Relaxed structures: Hf3GeO8

One point defect at a time was put into Hf3GeO8: Hf vacancy (site 2 of 2); O interstitial; H interstitial. The perfect cell has 24 atoms. Its lattice was held, and the atoms relaxed.

Hf3GeO8 (P2/m), relaxed in r2SCAN:
{"group": "P2/m", "cell": {"a": 4.723, "b": 3.153, "c": 9.474, "beta": 90.94}, "sites": [["Ge", "1e", 0.5, 0.5, 0], ["Hf", "1h", 0.5, 0.5, 0.5], ["Hf", "2m", 0.0038, 0, 0.7625], ["O", "2m", 0.301, 0, 0.5996], ["O", "2m", 0.317, 0, 0.09], ["O", "2n", 0.1908, 0.5, 0.3387], ["O", "2n", 0.2179, 0.5, 0.8622]]}

Hf3GeO8 (P2/m), relaxed in PBEsol:
{"group": "P2/m", "cell": {"a": 4.724, "b": 3.147, "c": 9.469, "beta": 90.88}, "sites": [["Ge", "1e", 0.5, 0.5, 0], ["Hf", "1h", 0.5, 0.5, 0.5], ["Hf", "2m", 0.0033, 0, 0.7617], ["O", "2m", 0.3004, 0, 0.5991], ["O", "2m", 0.3171, 0, 0.0907], ["O", "2n", 0.1916, 0.5, 0.339], ["O", "2n", 0.2157, 0.5, 0.8615]]}

A neutral Hf vacancy (site 2 of 2) in Hf3GeO8 (P2/m), 24-atom cell, spin-polarized, relaxed in r2SCAN:
23
Lattice="-4.7225 -3.1527 -0.0389 4.7225 -3.1527 0.0389 0.0777 3.1527 9.474" pbc="T T T"
Ge -2.357 -1.58 -0.01
O 3.153 -3.2 0.903
O -1.569 -3.113 0.864
O 0.968 -1.58 1.231
O 0.991 -4.733 1.272
Hf -0.034 -3.172 2.215
Hf -0.034 0.012 2.215
O 3.682 -1.58 3.091
O -0.528 -1.58 3.372
O 1.344 -3.181 3.783
O 1.344 0.02 3.783
Hf 2.28 -1.58 4.681
O -1.134 -3.566 5.645
O -1.134 0.405 5.645
O 0.882 -1.58 6.252
O -3.633 -1.58 6.393
Hf 0.024 -3.146 7.254
Hf 0.024 -0.014 7.254
O -0.975 -1.58 8.205
O -0.94 1.573 8.231
O -3.135 -0.019 8.558
O 1.587 0.012 8.597
Ge 2.371 1.573 9.476

A neutral Hf vacancy (site 2 of 2) in Hf3GeO8 (P2/m), 24-atom cell, spin-polarized, relaxed in PBEsol:
23
Lattice="-4.7236 -3.1467 -0.0365 4.7236 -3.1467 0.0365 0.0729 3.1467 9.4686" pbc="T T T"
Ge -2.352 -1.577 0.024
Ge 2.339 -1.577 0.025
O 3.176 -3.178 0.903
O -1.548 -3.123 0.867
O 0.963 -4.724 1.229
O 0.985 -1.577 1.257
Hf 0.024 -3.161 2.3
Hf 0.024 0.007 2.3
O 3.694 -1.577 3.098
O -0.801 -1.577 3.234
O 1.36 -3.156 3.765
O 1.36 0.002 3.765
Hf 2.215 -1.577 4.603
O -1.135 -3.599 5.648
O -1.135 0.445 5.648
O 0.876 -1.577 6.241
O -3.651 -1.577 6.418
Hf 0.049 -3.148 7.239
Hf 0.049 -0.006 7.239
O -0.955 -1.577 8.192
O -0.958 1.57 8.227
O -3.127 -0.039 8.56
O 1.596 0.032 8.596

A neutral O interstitial in Hf3GeO8 (P2/m), 24-atom cell, relaxed in r2SCAN:
25
Lattice="-4.7225 -3.1527 -0.0389 4.7225 -3.1527 0.0389 0.0777 3.1527 9.474" pbc="T T T"
Ge 2.444 -4.534 0.138
Ge 2.471 -1.65 0.076
O -1.508 -3.119 0.849
O 3.362 -3.061 0.919
O 1.087 -1.574 1.327
O 1.221 -4.477 1.56
Hf 0.27 0.101 2.205
Hf -0.02 -3.045 2.359
O -0.839 -1.39 3.204
O 3.923 -1.567 3.28
O 1.59 0.013 3.769
O 1.423 -3.026 3.902
Hf -2.336 -1.492 4.695
Hf 2.496 -1.541 4.807
O -1.343 -3.052 5.668
O -1.372 0.001 5.729
O -3.855 -1.602 6.114
O 1.032 -1.517 6.331
Hf 0.04 -3.099 7.157
Hf 0.064 0.038 7.286
O -0.937 -1.565 8.129
O -0.965 1.627 8.196
O -3.002 -0.494 8.28
O 1.626 0.039 8.707
O 1.144 -2.575 9.059

A neutral O interstitial in Hf3GeO8 (P2/m), 24-atom cell, relaxed in PBEsol:
25
Lattice="-4.7236 -3.1467 -0.0365 4.7236 -3.1467 0.0365 0.0729 3.1467 9.4686" pbc="T T T"
Ge 2.447 -4.529 0.138
Ge 2.471 -1.65 0.077
O -1.522 -3.112 0.865
O 3.367 -3.058 0.924
O 1.074 -1.587 1.331
O 1.21 -4.456 1.564
Hf 0.285 0.1 2.192
Hf -0.035 -3.039 2.376
O -0.843 -1.374 3.201
O 3.927 -1.576 3.281
O 1.595 0.006 3.763
O 1.416 -3.012 3.905
Hf -2.343 -1.487 4.682
Hf 2.506 -1.539 4.807
O -1.345 -3.038 5.661
O -1.368 -0.006 5.719
O -3.859 -1.593 6.104
O 1.039 -1.516 6.331
Hf 0.036 -3.09 7.148
Hf 0.067 0.041 7.271
O -0.94 -1.552 8.115
O -0.96 1.62 8.184
O -3.013 -0.488 8.278
O 1.624 0.036 8.689
O -3.601 0.563 9.035

A neutral H interstitial in Hf3GeO8 (P2/m), 24-atom cell, relaxed in r2SCAN:
25
Lattice="-4.7225 -3.1527 -0.0389 4.7225 -3.1527 0.0389 0.0777 3.1527 9.474" pbc="T T T"
Ge -2.213 -4.713 0.04
Ge -2.213 -1.718 0.04
O -1.328 -3.216 0.846
O 3.323 -3.216 0.821
O 1.103 -4.763 1.366
O 1.103 -1.669 1.366
Hf 0.102 -0.063 2.206
Hf 0.128 -3.216 2.385
O -0.856 -1.614 3.213
O 3.866 -1.665 3.252
O 1.492 -0.063 3.806
O 1.489 -3.216 3.869
Hf -2.269 -1.666 4.709
Hf 2.454 -1.613 4.748
O -1.322 -0.063 5.608
O -1.282 -3.216 5.661
O -3.661 -1.639 6.235
O 1.061 -1.639 6.274
Hf 0.012 -0.063 7.064
Hf 0.129 -3.216 7.262
O -0.892 -1.629 8.101
O -0.892 1.503 8.101
O -3.075 -0.063 8.655
O 1.494 -0.063 8.671
H 0.819 -0.063 9.371

A neutral H interstitial in Hf3GeO8 (P2/m), 24-atom cell, relaxed in PBEsol:
25
Lattice="-4.7236 -3.1467 -0.0365 4.7236 -3.1467 0.0365 0.0729 3.1467 9.4686" pbc="T T T"
Ge -2.216 -4.711 0.036
Ge -2.216 -1.709 0.036
O -1.311 -3.21 0.837
O 3.334 -3.21 0.815
O 1.101 -4.75 1.382
O 1.101 -1.669 1.382
Hf 0.101 -0.063 2.207
Hf 0.121 -3.21 2.393
O 3.855 -1.666 3.24
O -0.869 -1.607 3.204
O 1.482 -0.063 3.812
O 1.477 -3.21 3.88
Hf -2.271 -1.663 4.707
Hf 2.453 -1.61 4.743
O -1.276 -3.21 5.648
O -1.31 -0.063 5.59
O -3.651 -1.634 6.24
O 1.073 -1.638 6.277
Hf 0.017 -0.063 7.051
Hf 0.128 -3.21 7.252
O -0.896 -1.625 8.077
O -0.896 1.499 8.077
O -3.091 -0.063 8.654
O 1.48 -0.063 8.677
H 0.79 -0.063 9.388
